Relaxed structures: NaZn2

In NaZn2 at 2.5 GPa, every Zn atom was replaced by Li, Ag or Pt. Each began in the structure of NaZn2, and the atoms and the lattice relaxed at 2.5 GPa within its symmetry.

NaLi2 (Fd-3m), at 2.5 GPa, relaxed in PBEsol (VASP):
{"group": "Fd-3m", "origin": 2, "cell": {"a": 8.077}, "sites": [["Li", "16c", 0, 0, 0], ["Na", "8b", 0.125, 0.125, 0.625]]}
